Crystal record: La3Ti2AlO9 (P4/mmm)

This crystal was modelled from La3Ti2FeO9 (P4/mmm; itself made from LaTiO3 by substitution) by replacing Fe by Al.

We optimised the atoms and lattice with plane-wave PBEsol, keeping the symmetry. For comparison we relaxed it with the machine-learned potential MACE-MPA-0.

Computing times, on virtual CPUs of a shared Intel Xeon (Granite Rapids) server
Method | k-points | One run
PBEsol | 8×8×3 | 56 s on 1 CPU
r2SCAN | 8×8×3 | 70 s on 1 CPU
HSE06 | 4×4×2 | 6.2 min on 1 CPU
MACE-MPA-0 | n/a | under 1 s on 1 CPU
One run is the wall time to compute the 15-atom cell from scratch, at fixed geometry with those k-points, plus any analysis of its bands, orbitals and charges, which differs between methods.

The density of states is a broadened average over interpolated bands, and can be 20% or more from the value at the Fermi level itself.

The crystal is tetragonal (P4/mmm). Its primitive cell in fractional coordinates:
a, b, c = 3.864, 3.864, 11.6 Å; α, β, γ = 90°, 90°, 90°
O 0 0.5 0.5
O 0.5 0.5 0.659
O 0.5 0 0.5
O 0 0.5 0.1699
O 0.5 0.5 0.341
O 0.5 0 0.1699
O 0 0.5 0.8301
O 0.5 0.5 0
O 0.5 0 0.8301
Ti 0.5 0.5 0.1679
Ti 0.5 0.5 0.8321
Al 0.5 0.5 0.5
La 0 0 0.6611
La 0 0 0.3389
La 0 0 0

At 0 K, MACE-MPA-0 finds it unstable, with imaginary vibration in a supercell of 60 atoms (down to 152i cm⁻¹).

Formation energy (eV/atom): PBEsol gives −3.315
Volume per atom (Å³): PBEsol gives 11.55, MACE-MPA-0 gives 11.97
Bulk modulus (GPa): MACE-MPA-0 gives 202
Density of states within 0.4 eV of E_F (states/eV per atom): PBEsol gives 0.32

It has no band gap in PBEsol, and the states at the Fermi level are mainly Ti d and La d.